Relaxed structures: BN

Shear strain was applied to BN between [100] and [010]. The strain is the decrease of the right angle between them, in hundredths of a radian. Only the atoms relaxed in the strained cells.

BN (Fmm2), relaxed in LDA (SIESTA):
{"group": "Fmm2", "cell": {"a": 2.504, "b": 6.319, "c": 4.327}, "sites": [["B", "4a", 0, 0, 0.0001], ["N", "4a", 0, 0, 0.6665]]}

BN (Fmm2), +1.5% shear strain between [100] and [010], relaxed in r2SCAN+rVV10 (VASP):
{"group": "C2", "cell": {"a": 2.504, "b": 4.329, "c": 3.48, "beta": 110.22}, "sites": [["B", "2a", 0, 0.9999, 0], ["N", "2a", 0, 0.3335, 0]]}

BN (Fmm2), +1.5% shear strain between [100] and [010], relaxed in rev-vdW-DF2 (VASP):
{"group": "C2", "cell": {"a": 2.512, "b": 4.344, "c": 3.494, "beta": 110.21}, "sites": [["B", "2a", 0, 0.9999, 0], ["N", "2a", 0, 0.3335, 0]]}

BN (Fmm2), +1.5% shear strain between [100] and [010], relaxed in LDA (SIESTA):
{"group": "C2", "cell": {"a": 2.504, "b": 4.327, "c": 3.381, "beta": 110.87}, "sites": [["B", "2a", 0, 0.9999, 0], ["N", "2a", 0, 0.3335, 0]]}

BN (Fmm2), +3% shear strain between [100] and [010], relaxed in r2SCAN+rVV10 (VASP):
{"group": "C2", "cell": {"a": 2.504, "b": 4.329, "c": 3.463, "beta": 109.47}, "sites": [["B", "2a", 0, 0.9999, 0], ["N", "2a", 0, 0.3335, 0]]}

BN (Fmm2), +3% shear strain between [100] and [010], relaxed in rev-vdW-DF2 (VASP):
{"group": "C2", "cell": {"a": 2.513, "b": 4.344, "c": 3.476, "beta": 109.46}, "sites": [["B", "2a", 0, 0.9999, 0], ["N", "2a", 0, 0.3335, 0]]}

BN (Fmm2), +3% shear strain between [100] and [010], relaxed in LDA (SIESTA):
{"group": "C2", "cell": {"a": 2.504, "b": 4.327, "c": 3.363, "beta": 110.12}, "sites": [["B", "2a", 0, 0.9999, 0], ["N", "2a", 0, 0.3335, 0]]}

BN (Fmm2), +4.5% shear strain between [100] and [010], relaxed in r2SCAN+rVV10 (VASP):
{"group": "C2", "cell": {"a": 2.505, "b": 4.329, "c": 3.446, "beta": 108.71}, "sites": [["B", "2a", 0, 0.9999, 0], ["N", "2a", 0, 0.3335, 0]]}

BN (Fmm2), +4.5% shear strain between [100] and [010], relaxed in rev-vdW-DF2 (VASP):
{"group": "C2", "cell": {"a": 2.513, "b": 4.344, "c": 3.459, "beta": 108.7}, "sites": [["B", "2a", 0, 0.9999, 0], ["N", "2a", 0, 0.3335, 0]]}

BN (Fmm2), +4.5% shear strain between [100] and [010], relaxed in LDA (SIESTA):
{"group": "C2", "cell": {"a": 2.504, "b": 4.327, "c": 3.346, "beta": 109.37}, "sites": [["B", "2a", 0, 0.9999, 0], ["N", "2a", 0, 0.3335, 0]]}
